Relaxed structures: VB2

The amount of Te in VB2 was varied, by putting it in place of one B atom in cells of 72, 48 and 24 atoms. In each cell the atoms and the lattice relaxed.

VB2 (P6/mmm), relaxed in r2SCAN+rVV10 (our DFT code):
{"group": "P6/mmm", "cell": {"a": 2.983, "c": 3.008}, "sites": [["B", "2d", "1/3", "2/3", 0.5], ["V", "1a", 0, 0, 0]]}

Te substituting for B in VB2 (P6/mmm), 2.08% Te, relaxed in r2SCAN (our DFT code):
{"group": "R32", "cell": {"a": 10.471, "c": 18.334}, "sites": [["B", "3b", 0, 0, 0.5], ["B", "6c", 0, 0, 0.1666], ["B", "6c", 0, 0, 0.3332], ["B", "9d", 0, 0.199, 0], ["B", "9d", 0, 0.5001, 0], ["B", "9d", 0, 0.6647, 0], ["B", "9e", 0, 0.1654, 0.5], ["B", "9e", 0, 0.4997, 0.5], ["B", "9e", 0, 0.6693, 0.5], ["B", "18f", 0.0003, 0.1667, 0.1666], ["B", "18f", 0.0016, 0.5003, 0.1664], ["B", "18f", 0.0026, 0.1653, 0.3332], ["B", "18f", 0.0083, 0.5055, 0.3335], ["Te", "3a", 0, 0, 0], ["V", "18f", 0, 0.3375, 0.085], ["V", "18f", 0.0004, 0.8181, 0.0888], ["V", "18f", 0.0007, 0.8337, 0.4173], ["V", "18f", 0.0007, 0.8329, 0.2496]]}

Te substituting for B in VB2 (P6/mmm), 2.08% Te, relaxed in PBEsol (our DFT code):
{"group": "R32", "cell": {"a": 10.455, "c": 18.151}, "sites": [["B", "3b", 0, 0, 0.5], ["B", "6c", 0, 0, 0.1661], ["B", "6c", 0, 0, 0.333], ["B", "9d", 0, 0.1987, 0], ["B", "9d", 0, 0.4998, 0], ["B", "9d", 0, 0.6644, 0], ["B", "9e", 0, 0.1654, 0.5], ["B", "9e", 0, 0.4998, 0.5], ["B", "9e", 0, 0.6694, 0.5], ["B", "18f", 0.0003, 0.1667, 0.1664], ["B", "18f", 0.0016, 0.5003, 0.1665], ["B", "18f", 0.0025, 0.1653, 0.3332], ["B", "18f", 0.0083, 0.5058, 0.3335], ["Te", "3a", 0, 0, 0], ["V", "18f", 0, 0.3374, 0.915], ["V", "18f", 0.0005, 0.818, 0.0882], ["V", "18f", 0.0008, 0.8332, 0.2495], ["V", "18f", 0.0008, 0.834, 0.4172]]}

Te substituting for B in VB2 (P6/mmm), 2.08% Te, relaxed in r2SCAN+rVV10 (our DFT code):
{"group": "R32", "cell": {"a": 10.463, "c": 18.29}, "sites": [["B", "3b", 0, 0, 0.5], ["B", "6c", 0, 0, 0.1665], ["B", "6c", 0, 0, 0.3331], ["B", "9d", 0, 0.1989, 0], ["B", "9d", 0, 0.5, 0], ["B", "9d", 0, 0.6646, 0], ["B", "9e", 0, 0.1654, 0.5], ["B", "9e", 0, 0.4997, 0.5], ["B", "9e", 0, 0.6693, 0.5], ["B", "18f", 0.0003, 0.1667, 0.1665], ["B", "18f", 0.0016, 0.5003, 0.1664], ["B", "18f", 0.0026, 0.1653, 0.3332], ["B", "18f", 0.0083, 0.5055, 0.3335], ["Te", "3a", 0, 0, 0], ["V", "18f", 0, 0.3375, 0.085], ["V", "18f", 0.0004, 0.8181, 0.0887], ["V", "18f", 0.0008, 0.833, 0.2496], ["V", "18f", 0.0008, 0.8337, 0.4173]]}

Te substituting for B in VB2 (P6/mmm), 2.08% Te, relaxed in HSE06 (our DFT code):
{"group": "R32", "cell": {"a": 10.438, "c": 18.102}, "sites": [["B", "3b", 0, 0, 0.5], ["B", "6c", 0, 0, 0.1666], ["B", "6c", 0, 0, 0.3332], ["B", "9d", 0, 0.1989, 0], ["B", "9d", 0, 0.4998, 0], ["B", "9d", 0, 0.6641, 0], ["B", "9e", 0, 0.1654, 0.5], ["B", "9e", 0, 0.4998, 0.5], ["B", "9e", 0, 0.6693, 0.5], ["B", "18f", 0.0003, 0.1667, 0.1666], ["B", "18f", 0.0015, 0.5003, 0.1664], ["B", "18f", 0.0025, 0.1651, 0.3332], ["B", "18f", 0.0085, 0.5059, 0.3335], ["Te", "3a", 0, 0, 0], ["V", "18f", 0.0002, 0.818, 0.0878], ["V", "18f", 0.0003, 0.3374, 0.9155], ["V", "18f", 0.0008, 0.8337, 0.4171], ["V", "18f", 0.0009, 0.8331, 0.2498]]}

Te substituting for B in VB2 (P6/mmm), 3.12% Te, relaxed in r2SCAN (our DFT code):
{"group": "Fmm2", "cell": {"a": 12.153, "b": 12.325, "c": 10.535}, "sites": [["B", "4a", 0, 0, 0.3654], ["B", "4a", 0, 0, 0.6671], ["B", "4a", 0, 0, 0.831], ["B", "8b", 0.25, 0.25, 0.1665], ["B", "8b", 0.25, 0.25, 0.3348], ["B", "8c", 0, 0.2472, 0.3314], ["B", "8c", 0, 0.2483, 0.1665], ["B", "8d", 0.1233, 0, 0.5865], ["B", "8d", 0.1261, 0, 0.9097], ["B", "8d", 0.1279, 0, 0.422], ["B", "8d", 0.1489, 0, 0.066], ["B", "8d", 0.2454, 0, 0.6677], ["B", "8d", 0.2493, 0, 0.3316], ["B", "16e", 0.1248, 0.2496, 0.9171], ["B", "16e", 0.1248, 0.2491, 0.0839], ["Te", "4a", 0, 0, 0.1659], ["V", "8c", 0, 0.1278, 0.5035], ["V", "8c", 0, 0.1341, 0.9835], ["V", "16e", 0.125, 0.1264, 0.7503], ["V", "16e", 0.1354, 0.1341, 0.259], ["V", "16e", 0.2478, 0.1284, 0.4977]]}

Te substituting for B in VB2 (P6/mmm), 3.12% Te, relaxed in PBEsol (our DFT code):
{"group": "Fmm2", "cell": {"a": 12.138, "b": 12.19, "c": 10.517}, "sites": [["B", "4a", 0, 0, 0.4192], ["B", "4a", 0, 0, 0.5831], ["B", "4a", 0, 0, 0.885], ["B", "8b", 0.25, 0.25, 0.0835], ["B", "8b", 0.25, 0.25, 0.4152], ["B", "8c", 0, 0.247, 0.9186], ["B", "8c", 0, 0.2477, 0.0835], ["B", "8d", 0.1233, 0, 0.6638], ["B", "8d", 0.1257, 0, 0.3402], ["B", "8d", 0.1282, 0, 0.8282], ["B", "8d", 0.1486, 0, 0.1835], ["B", "8d", 0.2452, 0, 0.582], ["B", "8d", 0.2497, 0, 0.918], ["B", "16e", 0.1249, 0.2497, 0.333], ["B", "16e", 0.1249, 0.2489, 0.1662], ["Te", "4a", 0, 0, 0.0842], ["V", "8c", 0, 0.1279, 0.7463], ["V", "8c", 0, 0.1333, 0.2664], ["V", "16e", 0.1248, 0.1263, 0.5], ["V", "16e", 0.1355, 0.1329, 0.9912], ["V", "16e", 0.2478, 0.128, 0.7521]]}

Te substituting for B in VB2 (P6/mmm), 3.12% Te, relaxed in r2SCAN+rVV10 (our DFT code):
{"group": "Fmm2", "cell": {"a": 12.144, "b": 12.292, "c": 10.527}, "sites": [["B", "4a", 0, 0, 0.4191], ["B", "4a", 0, 0, 0.583], ["B", "4a", 0, 0, 0.8847], ["B", "8b", 0.25, 0.25, 0.0835], ["B", "8b", 0.25, 0.25, 0.4152], ["B", "8c", 0, 0.2472, 0.9186], ["B", "8c", 0, 0.2482, 0.0835], ["B", "8d", 0.1233, 0, 0.6636], ["B", "8d", 0.126, 0, 0.3403], ["B", "8d", 0.128, 0, 0.828], ["B", "8d", 0.1488, 0, 0.1839], ["B", "8d", 0.2454, 0, 0.5823], ["B", "8d", 0.2494, 0, 0.9183], ["B", "16e", 0.1248, 0.2496, 0.3329], ["B", "16e", 0.1248, 0.249, 0.1661], ["Te", "4a", 0, 0, 0.0842], ["V", "8c", 0, 0.1278, 0.7465], ["V", "8c", 0, 0.1339, 0.2664], ["V", "16e", 0.125, 0.1264, 0.4998], ["V", "16e", 0.1354, 0.1339, 0.9911], ["V", "16e", 0.2478, 0.1283, 0.7523]]}

Te substituting for B in VB2 (P6/mmm), 3.12% Te, relaxed in HSE06 (our DFT code):
{"group": "Fmm2", "cell": {"a": 12.114, "b": 12.15, "c": 10.507}, "sites": [["B", "4a", 0, 0, 0.42], ["B", "4a", 0, 0, 0.5833], ["B", "4a", 0, 0, 0.8845], ["B", "8b", 0.25, 0.25, 0.0834], ["B", "8b", 0.25, 0.25, 0.4152], ["B", "8c", 0, 0.2473, 0.9185], ["B", "8c", 0, 0.2483, 0.0836], ["B", "8d", 0.1233, 0, 0.6636], ["B", "8d", 0.1258, 0, 0.3406], ["B", "8d", 0.1281, 0, 0.8279], ["B", "8d", 0.1487, 0, 0.1839], ["B", "8d", 0.2452, 0, 0.5821], ["B", "8d", 0.2497, 0, 0.9181], ["B", "16e", 0.1248, 0.2496, 0.3329], ["B", "16e", 0.1248, 0.2489, 0.1661], ["Te", "4a", 0, 0, 0.0841], ["V", "8c", 0, 0.1271, 0.7468], ["V", "8c", 0, 0.1323, 0.2668], ["V", "16e", 0.1251, 0.1259, 0.4998], ["V", "16e", 0.1351, 0.1325, 0.9908], ["V", "16e", 0.248, 0.1275, 0.7522]]}

Te substituting for B in VB2 (P6/mmm), 6.25% Te, relaxed in r2SCAN (our DFT code):
{"group": "P-6m2", "cell": {"a": 6.166, "c": 6.385}, "sites": [["B", "1b", 0, 0, 0.5], ["B", "1e", "2/3", "1/3", 0], ["B", "1f", "2/3", "1/3", 0.5], ["B", "3j", 0.1985, 0.3969, 0], ["B", "3j", 0.5029, 0.0058, 0], ["B", "3k", 0.0018, 0.5009, 0.5], ["B", "3k", 0.1652, 0.3303, 0.5], ["Te", "1a", 0, 0, 0], ["V", "2h", "1/3", "2/3", 0.2787], ["V", "6n", 0.3643, 0.1822, 0.2754]]}

Te substituting for B in VB2 (P6/mmm), 6.25% Te, relaxed in PBEsol (our DFT code):
{"group": "P-6m2", "cell": {"a": 6.158, "c": 6.28}, "sites": [["B", "1b", 0, 0, 0.5], ["B", "1e", "2/3", "1/3", 0], ["B", "1f", "2/3", "1/3", 0.5], ["B", "3j", 0.1982, 0.3964, 0], ["B", "3j", 0.5035, 0.007, 0], ["B", "3k", 0.0013, 0.5006, 0.5], ["B", "3k", 0.1653, 0.3306, 0.5], ["Te", "1a", 0, 0, 0], ["V", "2h", "1/3", "2/3", 0.2755], ["V", "6n", 0.3635, 0.1818, 0.2712]]}

Te substituting for B in VB2 (P6/mmm), 6.25% Te, relaxed in LDA (VASP):
{"group": "P-6m2", "cell": {"a": 6.123, "c": 6.229}, "sites": [["B", "1b", 0, 0, 0.5], ["B", "1e", "2/3", "1/3", 0], ["B", "1f", "2/3", "1/3", 0.5], ["B", "3j", 0.1984, 0.3969, 0], ["B", "3j", 0.5035, 0.0071, 0], ["B", "3k", 0.0013, 0.5007, 0.5], ["B", "3k", 0.1653, 0.3305, 0.5], ["Te", "1a", 0, 0, 0], ["V", "2h", "1/3", "2/3", 0.2751], ["V", "6n", 0.3637, 0.1818, 0.2706]]}

Te substituting for B in VB2 (P6/mmm), 6.25% Te, relaxed in r2SCAN+rVV10 (our DFT code):
{"group": "P-6m2", "cell": {"a": 6.161, "c": 6.361}, "sites": [["B", "1b", 0, 0, 0.5], ["B", "1e", "2/3", "1/3", 0], ["B", "1f", "2/3", "1/3", 0.5], ["B", "3j", 0.1982, 0.3964, 0], ["B", "3j", 0.503, 0.0059, 0], ["B", "3k", 0.0018, 0.5009, 0.5], ["B", "3k", 0.1652, 0.3303, 0.5], ["Te", "1a", 0, 0, 0], ["V", "2h", "1/3", "2/3", 0.278], ["V", "6n", 0.364, 0.182, 0.2747]]}

Te substituting for B in VB2 (P6/mmm), 6.25% Te, relaxed in HSEsol (our DFT code):
{"group": "P-6m2", "cell": {"a": 6.121, "c": 6.232}, "sites": [["B", "1b", 0, 0, 0.5], ["B", "1e", "2/3", "1/3", 0], ["B", "1f", "2/3", "1/3", 0.5], ["B", "3j", 0.1979, 0.3957, 0], ["B", "3j", 0.5032, 0.0064, 0], ["B", "3k", 0.0015, 0.5008, 0.5], ["B", "3k", 0.1651, 0.3301, 0.5], ["Te", "1a", 0, 0, 0], ["V", "2h", "1/3", "2/3", 0.277], ["V", "6n", 0.3664, 0.1832, 0.2711]]}

Te substituting for B in VB2 (P6/mmm), 6.25% Te, relaxed in HSE06 (our DFT code):
{"group": "P-6m2", "cell": {"a": 6.138, "c": 6.317}, "sites": [["B", "1b", 0, 0, 0.5], ["B", "1e", "2/3", "1/3", 0], ["B", "1f", "2/3", "1/3", 0.5], ["B", "3j", 0.1983, 0.3967, 0], ["B", "3j", 0.5031, 0.0062, 0], ["B", "3k", 0.0018, 0.5009, 0.5], ["B", "3k", 0.1651, 0.3302, 0.5], ["Te", "1a", 0, 0, 0], ["V", "2h", "1/3", "2/3", 0.2784], ["V", "6n", 0.3673, 0.1836, 0.2732]]}
